Crystal record: HfRuTi2O8 (C2/m)

HfRuTi2O8 was built from HfZrTi2O8 (C2/m; itself made from TiO2 by substitution) by replacing Zr by Ru.

VASP relaxed the cell in PBEsol, with PBE PAW potentials (O, Ti_sv, Ru_pv, Hf_pv), a 520 eV cutoff, Gaussian smearing of 0.1 eV. That geometry also served for TPSS (VASP). A copy was also relaxed with the machine-learned potential MACE-MPA-0.

Computing times, on virtual CPUs of a shared server
Method | k-points | Work | Runs | Total CPU time
PBEsol (VASP) | 6×6×7 | 5 cells of 12 atoms, relaxed | 33 | 6.5 h
TPSS (VASP) | 6×6×7 | 2 cells of 12 atoms, fixed geometry | 10 | 2.7 h
MACE-MPA-0 | n/a | 5 cells of 12 atoms, relaxed, some with phonons and elastic constants | 125 | 1.5 min
This crystal was computed as one of a series. A total includes any relaxation, mostly from another method's geometry, and further runs for band edges, spin states, other properties or references, whose cells and meshes can differ.

The density of states is a broadened average over interpolated bands, and can be 20% or more from the value at the Fermi level itself. PBEsol often misses the gap of magnetic compounds like this one. The spins were started parallel, and another order may lie lower.

Property | Method and value
Formation energy (eV/atom) | PBEsol gives −2.694
Spin moment per atom (μB) | PBEsol gives 0.17, TPSS gives 0.04
Volume per atom (Å³) | PBEsol gives 10.88, MACE-MPA-0 gives 11.31
Bulk modulus (GPa) | MACE-MPA-0 gives 204
Density of states within 0.4 eV of E_F (states/eV per atom) | PBEsol gives 0.30, TPSS gives 0.39

It has no band gap in PBEsol, and the states at the Fermi level are mainly Ru d.

At 0 K, MACE-MPA-0 finds it unstable, with imaginary vibration at the zone centre (down to 134i cm⁻¹).

Monoclinic, C2/m (No. 12), with a = 9.313 Å, b = 6.010 Å, c = 4.667 Å, β = 90.5°
O 8j (0.102, 0.259, 0.296), 4i (0.347, 0, 0.203), 4i (0.154, 0, 0.820)
Ti 4e (1/4, 1/4, 0)
Ru 2d (0, 1/2, 1/2)
Hf 2c (0, 0, 1/2)